Relaxed structures: Rb3Sb

A uniaxial stress strained Rb3Sb along [1-100]. Positive strain is tensile. The atoms and the rest of the lattice relaxed, so that the only stress is the imposed one.

Rb3Sb (P63/mmc), -1.5% uniaxial strain along [1-100], relaxed in PBEsol (VASP):
{"group": "Cmcm", "cell": {"a": 6.334, "b": 10.728, "c": 11.146}, "sites": [["Rb", "4c", 0, 0.0022, 0.75], ["Rb", "8f", 0, 0.3326, 0.082], ["Sb", "4c", 0, 0.3375, 0.75]]}

Rb3Sb (P63/mmc), -3% uniaxial strain along [1-100], relaxed in PBEsol (VASP):
{"group": "Cmcm", "cell": {"a": 6.379, "b": 10.565, "c": 11.166}, "sites": [["Rb", "4c", 0, 0.004, 0.75], ["Rb", "8f", 0, 0.3315, 0.082], ["Sb", "4c", 0, 0.3412, 0.75]]}

Rb3Sb (P63/mmc), -4.5% uniaxial strain along [1-100], relaxed in PBEsol (VASP):
{"group": "Cmcm", "cell": {"a": 6.422, "b": 10.401, "c": 11.191}, "sites": [["Rb", "4c", 0, 0.0053, 0.75], ["Rb", "8f", 0, 0.3302, 0.0819], ["Sb", "4c", 0, 0.3445, 0.75]]}

Rb3Sb (P63/mmc), -4.5% uniaxial strain along [1-100], other dimensions held, relaxed in PBEsol (VASP):
{"group": "Cmcm", "cell": {"a": 6.288, "b": 10.401, "c": 11.132}, "sites": [["Rb", "4c", 0, 0.0033, 0.75], ["Rb", "8f", 0, 0.3311, 0.0826], ["Sb", "4c", 0, 0.3408, 0.75]]}
